Sc3Zn2Al (P-3m1)

Sc3Zn2Al was modelled from Sc3Zn2Ga (P-3m1) by replacing Ga by Al.

How was it computed?
Structure relaxed by r2SCAN in a DFT program. Relaxed separately: the hybrid HSE06, PBEsol and the machine-learned potential PET-MAD-S 1.6.

Computing times, on virtual CPUs of a shared AMD EPYC server
Method | k-points | One run
r2SCAN | 9×9×6 | 38 s on 1 CPU
PBEsol | 9×9×6 | 27 s on 1 CPU
HSE06 | 7×7×5 | 52 s on 2 CPUs
PET-MAD-S 1.6 | n/a | under 1 s on 1 CPU
One run is the wall time to compute the 6-atom cell from scratch, at fixed geometry with those k-points, plus any analysis of its bands, orbitals and charges, which differs between methods.

HSE06 tends to make a metal's bands too wide and its moments too large, so a GGA is often nearer to measurement. The density of states is a broadened average over interpolated bands, and can be 20% or more from the value at the Fermi level itself.

Where are the atoms?
The crystal is trigonal (P-3m1). Its primitive cell in extended XYZ format, in Å:
6
Lattice="-2.3665 4.0989 0 -2.3665 -4.0989 0 0 0 5.8072" pbc="T T T"
Sc 0 0 0
Sc -2.366 -1.366 1.874
Sc -2.366 1.366 3.933
Zn -2.366 -1.366 4.79
Zn -2.366 1.366 1.018
Al 0 0 2.904

What is known of its stability?
At 0 K, r2SCAN finds no imaginary vibration at the zone centre.

What does the calculation predict?
Property | Method and value
Formation energy (eV/atom) | r2SCAN gives −0.449, HSE06 gives −0.443, PBEsol gives −0.414, PET-MAD-S 1.6 gives −0.473
Volume per atom (Å³) | r2SCAN gives 18.78, HSE06 gives 19.05, PBEsol gives 18.30, PET-MAD-S 1.6 gives 18.81
Bulk modulus (GPa) | HSE06 gives 79, PBEsol gives 83, PET-MAD-S 1.6 gives 73
Density of states at E_F (states/eV per atom) | r2SCAN gives 0.70, HSE06 gives 0.53, PBEsol gives 0.79
Shear modulus (GPa) | PBEsol gives 48, PET-MAD-S 1.6 gives 45
Debye temperature from elasticity (K) | PBEsol gives 414, PET-MAD-S 1.6 gives 400

It has no band gap in r2SCAN, and the states at the Fermi level are mainly Sc d. It has none in HSE06 either.